Relaxed structures: In2Al5P3As4

Hydrostatic pressure was applied to In2Al5P3As4. The atoms and the lattice relaxed at each pressure.

In2Al5P3As4 (R3m), at 1 GPa, relaxed in r2SCAN (VASP):
{"group": "R3m", "cell": {"a": 4.017, "c": 69.103}, "sites": [["Al", "3a", 0, 0, 0.1457], ["Al", "3a", 0, 0, 0.2844], ["Al", "3a", 0, 0, 0.5707], ["Al", "3a", 0, 0, 0.8569], ["Al", "3a", 0, 0, 0.9982], ["As", "3a", 0, 0, 0.249], ["As", "3a", 0, 0, 0.3939], ["As", "3a", 0, 0, 0.5353], ["As", "3a", 0, 0, 0.9628], ["In", "3a", 0, 0, 0.4316], ["In", "3a", 0, 0, 0.7119], ["P", "3a", 0, 0, 0.1118], ["P", "3a", 0, 0, 0.6751], ["P", "3a", 0, 0, 0.8227]]}

In2Al5P3As4 (R3m), at 1 GPa, relaxed in PBEsol (VASP):
{"group": "R3m", "cell": {"a": 4.014, "c": 68.983}, "sites": [["Al", "3a", 0, 0, 0.1456], ["Al", "3a", 0, 0, 0.2845], ["Al", "3a", 0, 0, 0.5707], ["Al", "3a", 0, 0, 0.8567], ["Al", "3a", 0, 0, 0.9985], ["As", "3a", 0, 0, 0.249], ["As", "3a", 0, 0, 0.3939], ["As", "3a", 0, 0, 0.5352], ["As", "3a", 0, 0, 0.9629], ["In", "3a", 0, 0, 0.4316], ["In", "3a", 0, 0, 0.712], ["P", "3a", 0, 0, 0.1116], ["P", "3a", 0, 0, 0.6752], ["P", "3a", 0, 0, 0.8225]]}

In2Al5P3As4 (R3m), at 2 GPa, relaxed in r2SCAN (VASP):
{"group": "R3m", "cell": {"a": 4.001, "c": 68.833}, "sites": [["Al", "3a", 0, 0, 0.1458], ["Al", "3a", 0, 0, 0.2844], ["Al", "3a", 0, 0, 0.5707], ["Al", "3a", 0, 0, 0.8569], ["Al", "3a", 0, 0, 0.9982], ["As", "3a", 0, 0, 0.249], ["As", "3a", 0, 0, 0.3939], ["As", "3a", 0, 0, 0.5353], ["As", "3a", 0, 0, 0.9628], ["In", "3a", 0, 0, 0.4316], ["In", "3a", 0, 0, 0.7119], ["P", "3a", 0, 0, 0.1118], ["P", "3a", 0, 0, 0.675], ["P", "3a", 0, 0, 0.8227]]}

In2Al5P3As4 (R3m), at 2 GPa, relaxed in PBEsol (VASP):
{"group": "R3m", "cell": {"a": 3.997, "c": 68.697}, "sites": [["Al", "3a", 0, 0, 0.0015], ["Al", "3a", 0, 0, 0.1433], ["Al", "3a", 0, 0, 0.4293], ["Al", "3a", 0, 0, 0.7155], ["Al", "3a", 0, 0, 0.8543], ["As", "3a", 0, 0, 0.0371], ["As", "3a", 0, 0, 0.4648], ["As", "3a", 0, 0, 0.6061], ["As", "3a", 0, 0, 0.751], ["In", "3a", 0, 0, 0.2881], ["In", "3a", 0, 0, 0.5684], ["P", "3a", 0, 0, 0.1775], ["P", "3a", 0, 0, 0.3248], ["P", "3a", 0, 0, 0.8884]]}

In2Al5P3As4 (R3m), at 3 GPa, relaxed in r2SCAN (VASP):
{"group": "R3m", "cell": {"a": 3.985, "c": 68.579}, "sites": [["Al", "3a", 0, 0, 0.1458], ["Al", "3a", 0, 0, 0.2844], ["Al", "3a", 0, 0, 0.5707], ["Al", "3a", 0, 0, 0.8569], ["Al", "3a", 0, 0, 0.9982], ["As", "3a", 0, 0, 0.249], ["As", "3a", 0, 0, 0.3939], ["As", "3a", 0, 0, 0.5353], ["As", "3a", 0, 0, 0.9628], ["In", "3a", 0, 0, 0.4316], ["In", "3a", 0, 0, 0.7118], ["P", "3a", 0, 0, 0.1118], ["P", "3a", 0, 0, 0.675], ["P", "3a", 0, 0, 0.8227]]}

In2Al5P3As4 (R3m), at 3 GPa, relaxed in PBEsol (VASP):
{"group": "R3m", "cell": {"a": 3.981, "c": 68.427}, "sites": [["Al", "3a", 0, 0, 0.0015], ["Al", "3a", 0, 0, 0.1432], ["Al", "3a", 0, 0, 0.4293], ["Al", "3a", 0, 0, 0.7155], ["Al", "3a", 0, 0, 0.8543], ["As", "3a", 0, 0, 0.0371], ["As", "3a", 0, 0, 0.4648], ["As", "3a", 0, 0, 0.606], ["As", "3a", 0, 0, 0.751], ["In", "3a", 0, 0, 0.2881], ["In", "3a", 0, 0, 0.5684], ["P", "3a", 0, 0, 0.1775], ["P", "3a", 0, 0, 0.3249], ["P", "3a", 0, 0, 0.8883]]}

In2Al5P3As4 (R3m), at 4 GPa, relaxed in r2SCAN (VASP):
{"group": "R3m", "cell": {"a": 3.97, "c": 68.332}, "sites": [["Al", "3a", 0, 0, 0.1458], ["Al", "3a", 0, 0, 0.2844], ["Al", "3a", 0, 0, 0.5707], ["Al", "3a", 0, 0, 0.8569], ["Al", "3a", 0, 0, 0.9982], ["As", "3a", 0, 0, 0.249], ["As", "3a", 0, 0, 0.3939], ["As", "3a", 0, 0, 0.5353], ["As", "3a", 0, 0, 0.9628], ["In", "3a", 0, 0, 0.4316], ["In", "3a", 0, 0, 0.7118], ["P", "3a", 0, 0, 0.1118], ["P", "3a", 0, 0, 0.675], ["P", "3a", 0, 0, 0.8227]]}

In2Al5P3As4 (R3m), at 4 GPa, relaxed in PBEsol (VASP):
{"group": "R3m", "cell": {"a": 3.966, "c": 68.172}, "sites": [["Al", "3a", 0, 0, 0.0015], ["Al", "3a", 0, 0, 0.1432], ["Al", "3a", 0, 0, 0.4293], ["Al", "3a", 0, 0, 0.7155], ["Al", "3a", 0, 0, 0.8543], ["As", "3a", 0, 0, 0.0371], ["As", "3a", 0, 0, 0.4648], ["As", "3a", 0, 0, 0.606], ["As", "3a", 0, 0, 0.7509], ["In", "3a", 0, 0, 0.2882], ["In", "3a", 0, 0, 0.5684], ["P", "3a", 0, 0, 0.1775], ["P", "3a", 0, 0, 0.3249], ["P", "3a", 0, 0, 0.8883]]}
